Relaxed structures: LaScBiAlO6

In LaScBiAlO6, one Al atom in 4 was replaced by Zn or Sn. All runs used one cell of 40 atoms, in which the atoms and the lattice relaxed.

Zn substituting for Al in LaScBiAlO6 (R3), 1 in 4, relaxed in PBE (VASP):
{"group": "R3", "cell": {"a": 11.564, "c": 14.061}, "sites": [["Al", "9b", 0.0005, 0.5006, 0.9882], ["Bi", "3a", 0, 0, 0.4802], ["Bi", "9b", 0.166, 0.8312, 0.8105], ["La", "3a", 0, 0, 0.2151], ["La", "9b", 0.167, 0.3355, 0.5505], ["O", "9b", 0.0083, 0.3642, 0.0657], ["O", "9b", 0.0098, 0.8553, 0.0706], ["O", "9b", 0.0189, 0.64, 0.8966], ["O", "9b", 0.0246, 0.8267, 0.4007], ["O", "9b", 0.0257, 0.1471, 0.8872], ["O", "9b", 0.0264, 0.213, 0.2289], ["O", "9b", 0.1725, 0.6966, 0.3984], ["O", "9b", 0.1851, 0.4722, 0.2299], ["Sc", "3a", 0, 0, 0.7785], ["Sc", "9b", 0.1682, 0.3369, 0.1135], ["Zn", "3a", 0, 0, 0.9888]]}

Sn substituting for Al in LaScBiAlO6 (R3), 1 in 4, relaxed in PBE (VASP):
{"group": "R3", "cell": {"a": 11.685, "c": 14.009}, "sites": [["Al", "9b", 0.0006, 0.5007, 0.9877], ["Bi", "3a", 0, 0, 0.4817], ["Bi", "9b", 0.1673, 0.3351, 0.8109], ["La", "3a", 0, 0, 0.2321], ["La", "9b", 0.0045, 0.5048, 0.2138], ["O", "9b", 0.0111, 0.3696, 0.0686], ["O", "9b", 0.0141, 0.8607, 0.0696], ["O", "9b", 0.0158, 0.1409, 0.8874], ["O", "9b", 0.0182, 0.6371, 0.895], ["O", "9b", 0.0227, 0.8248, 0.4004], ["O", "9b", 0.0275, 0.2112, 0.23], ["O", "9b", 0.1742, 0.6971, 0.3972], ["O", "9b", 0.1832, 0.4698, 0.2295], ["Sc", "3a", 0, 0, 0.7684], ["Sc", "9b", 0.1669, 0.3386, 0.1149], ["Sn", "3a", 0, 0, 0.9878]]}
